Relaxed structures: GaAlP2

Films of GaAlP2 with (11-20) faces were cut to different thicknesses. Each has the bulk's composition, and bare surfaces. The in-plane lattice was held at the bulk's, and all atoms relaxed.

GaAlP2 (P3m1), relaxed in LDA:
{"group": "P3m1", "cell": {"a": 3.817, "c": 12.57}, "sites": [["Al", "1a", 0, 0, 0.2492], ["Al", "1c", "2/3", "1/3", 0.5003], ["Ga", "1a", 0, 0, 0.7508], ["Ga", "1c", "2/3", "1/3", 0.9996], ["P", "1a", 0, 0, 0.4369], ["P", "1a", 0, 0, 0.9372], ["P", "1c", "2/3", "1/3", 0.1861], ["P", "1c", "2/3", "1/3", 0.688]]}

The (11-20) surface of GaAlP2 (P3m1), 3.8 Å film, relaxed in LDA:
16
Lattice="12.5696 0 0 0 6.6114 0 0 0 14.911" pbc="T T F"
P 7.196 3.315 6.303
P 4.052 5.448 6.344
P 10.331 5.464 6.312
P 0.902 3.404 6.35
Al 9.311 3.594 7.149
Ga 12.445 5.279 7.143
Ga 3.028 3.58 7.154
Al 6.181 5.177 7.165
Al 6.181 1.872 7.747
Ga 3.028 0.274 7.757
Al 9.311 0.288 7.762
Ga 12.445 1.973 7.768
P 7.196 0.01 8.608
P 0.902 0.098 8.561
P 4.052 2.142 8.567
P 10.331 2.158 8.599

The (11-20) surface of GaAlP2 (P3m1), 5.7 Å film, relaxed in LDA:
24
Lattice="12.5696 0 0 0 6.6114 0 0 0 16.8221" pbc="T T F"
P 0.825 3.186 6.334
P 7.103 3.166 6.316
P 3.951 5.642 6.326
P 10.262 5.635 6.324
Al 9.282 3.631 6.85
Ga 3 3.638 6.864
Al 6.139 5.171 6.852
Ga 12.43 5.189 6.862
P 0.88 0.023 8.411
P 4.03 2.195 8.411
P 10.305 2.193 8.411
Ga 0.124 2.286 8.411
Al 6.435 2.276 8.411
Ga 3.269 6.545 8.411
Al 9.572 6.526 8.411
P 7.169 6.608 8.411
Ga 3 3.638 9.958
Al 9.282 3.631 9.972
Al 6.139 5.171 9.97
Ga 12.43 5.189 9.96
P 0.825 3.186 10.488
P 7.103 3.166 10.506
P 3.951 5.642 10.496
P 10.262 5.635 10.498

The (11-20) surface of GaAlP2 (P3m1), 7.6 Å film, relaxed in LDA:
32
Lattice="12.5696 0 0 0 6.6114 0 0 0 18.7331" pbc="T T F"
P 7.092 3.199 6.299
P 3.942 5.607 6.339
P 10.253 5.602 6.314
P 0.818 3.223 6.354
Ga 2.97 3.646 6.968
Al 9.241 3.652 6.951
Al 6.101 5.147 6.966
Ga 12.395 5.185 6.955
Ga 0.079 2.241 8.338
Al 6.386 2.231 8.303
Ga 3.219 6.584 8.334
Al 9.528 6.574 8.309
P 0.856 0.02 8.429
P 4.006 2.192 8.43
P 10.286 2.197 8.433
P 7.151 6.609 8.436
P 0.856 3.326 10.304
P 7.151 3.303 10.297
P 4.006 5.498 10.303
P 10.286 5.503 10.3
Ga 3.219 3.279 10.4
Al 9.528 3.269 10.424
Ga 0.079 5.547 10.395
Al 6.386 5.537 10.43
Ga 2.97 0.34 11.765
Al 9.241 0.346 11.782
Al 6.101 1.842 11.767
Ga 12.395 1.879 11.778
P 3.942 2.301 12.394
P 10.253 2.296 12.419
P 0.818 6.529 12.379
P 7.092 6.505 12.435

The (11-20) surface of GaAlP2 (P3m1), 9.6 Å film, relaxed in LDA:
40
Lattice="12.5696 0 0 0 6.6114 0 0 0 20.6441" pbc="T T F"
P 7.072 3.19 6.316
P 10.238 5.612 6.329
P 0.801 3.212 6.364
P 3.919 5.617 6.35
Al 9.225 3.655 6.932
Al 6.081 5.147 6.942
Ga 12.379 5.175 6.949
Ga 2.95 3.652 6.96
Al 6.37 2.238 8.336
Al 9.519 6.57 8.339
P 0.846 0.026 8.41
P 7.145 0.011 8.389
Ga 0.072 2.245 8.364
P 3.994 2.182 8.407
P 10.281 2.188 8.393
Ga 3.206 6.577 8.363
P 0.841 3.298 10.322
Ga 3.201 3.302 10.322
P 7.124 3.289 10.322
Al 9.495 3.292 10.322
Ga 0.059 5.515 10.322
P 3.98 5.523 10.322
Al 6.355 5.522 10.322
P 10.271 5.521 10.322
P 0.846 0.026 12.234
P 3.994 2.182 12.237
P 7.145 0.011 12.255
Ga 0.072 2.245 12.28
Al 6.37 2.238 12.308
P 10.281 2.188 12.251
Ga 3.206 6.577 12.282
Al 9.519 6.57 12.306
Ga 2.95 3.652 13.684
Al 9.225 3.655 13.712
Al 6.081 5.147 13.702
Ga 12.379 5.175 13.695
P 0.801 3.212 14.28
P 7.072 3.19 14.328
P 3.919 5.617 14.294
P 10.238 5.612 14.315
